Relaxed structures: TiSiO4

In TiSiO4, every Ti atom was replaced by Zr or Hf. Each began in the structure of TiSiO4, and the atoms and the lattice relaxed within its symmetry.

TiSiO4 (I-4), relaxed in HSE06 (VASP):
{"group": "I-4", "cell": {"a": 5.564, "c": 7.87}, "sites": [["O", "8g", 0.0036, 0.7628, 0.1186], ["Si", "2a", 0, 0, 0], ["Ti", "2c", 0, 0.5, 0.25]]}

TiSiO4 (I-4), relaxed in r2SCAN (VASP):
{"group": "I-4", "cell": {"a": 5.581, "c": 7.898}, "sites": [["O", "8g", 0.0082, 0.7633, 0.1183], ["Si", "2a", 0, 0, 0], ["Ti", "2c", 0, 0.5, 0.25]]}

TiSiO4 (I-4), relaxed in rMS-RPBEl (VASP):
{"group": "I-4", "cell": {"a": 5.618, "c": 7.946}, "sites": [["O", "8g", 0.004, 0.7629, 0.1185], ["Si", "2a", 0, 0, 0], ["Ti", "2c", 0, 0.5, 0.25]]}

ZrSiO4 (I-4m2), relaxed in HSE06 (VASP):
{"group": "I-4m2", "cell": {"a": 5.816, "c": 8.227}, "sites": [["O", "8i", 0, 0.2274, 0.1137], ["Si", "2a", 0, 0, 0], ["Zr", "2c", 0, 0.5, 0.25]]}

ZrSiO4 (started in I-4m2), relaxed in r2SCAN (VASP):
{"group": "F-43m", "cell": {"a": 8.246}, "sites": [["O", "16e", 0.1135, 0.1135, 0.1135], ["Si", "4a", 0, 0, 0], ["Zr", "4c", 0.25, 0.25, 0.25]]}

ZrSiO4 (started in I-4m2), relaxed in rMS-RPBEl (VASP):
{"group": "F-43m", "cell": {"a": 8.287}, "sites": [["O", "16e", 0.1138, 0.1138, 0.8862], ["Si", "4a", 0, 0, 0], ["Zr", "4d", 0.25, 0.25, 0.75]]}

HfSiO4 (I-4m2), relaxed in HSE06 (VASP):
{"group": "I-4m2", "cell": {"a": 5.78, "c": 8.176}, "sites": [["Hf", "2c", 0, 0.5, 0.25], ["O", "8i", 0, 0.2286, 0.1143], ["Si", "2a", 0, 0, 0]]}

HfSiO4 (started in I-4m2), relaxed in PBEsol (VASP):
{"group": "F-43m", "cell": {"a": 8.2}, "sites": [["Hf", "4c", 0.25, 0.25, 0.25], ["O", "16e", 0.1146, 0.1146, 0.1146], ["Si", "4a", 0, 0, 0]]}

HfSiO4 (started in I-4m2), relaxed in r2SCAN (VASP):
{"group": "F-43m", "cell": {"a": 8.185}, "sites": [["Hf", "4d", 0.25, 0.25, 0.75], ["O", "16e", 0.1142, 0.1142, 0.8858], ["Si", "4a", 0, 0, 0]]}

HfSiO4 (started in I-4m2), relaxed in rMS-RPBEl (VASP):
{"group": "F-43m", "cell": {"a": 8.232}, "sites": [["Hf", "4c", 0.25, 0.25, 0.25], ["O", "16e", 0.1145, 0.1145, 0.1145], ["Si", "4a", 0, 0, 0]]}

ZrSiO4 (I-4), held on the lattice of TiSiO4, relaxed in HSE06 (VASP):
{"group": "I-4", "cell": {"a": 5.565, "c": 7.87}, "sites": [["O", "8g", 0.09, 0.7777, 0.1156], ["Si", "2a", 0, 0, 0], ["Zr", "2c", 0, 0.5, 0.25]]}

ZrSiO4 (I-4), held on the lattice of TiSiO4, relaxed in PBEsol (VASP):
{"group": "I-4", "cell": {"a": 5.591, "c": 7.908}, "sites": [["O", "8g", 0.0891, 0.7768, 0.1158], ["Si", "2a", 0, 0, 0], ["Zr", "2c", 0, 0.5, 0.25]]}

ZrSiO4 (I-4), held on the lattice of TiSiO4, relaxed in r2SCAN (VASP):
{"group": "I-4", "cell": {"a": 5.584, "c": 7.898}, "sites": [["O", "8g", 0.0903, 0.7781, 0.1154], ["Si", "2a", 0, 0, 0], ["Zr", "2c", 0, 0.5, 0.25]]}

ZrSiO4 (I-4), held on the lattice of TiSiO4, relaxed in rMS-RPBEl (VASP):
{"group": "I-4", "cell": {"a": 5.619, "c": 7.946}, "sites": [["O", "8g", 0.0877, 0.7769, 0.1155], ["Si", "2a", 0, 0, 0], ["Zr", "2c", 0, 0.5, 0.25]]}
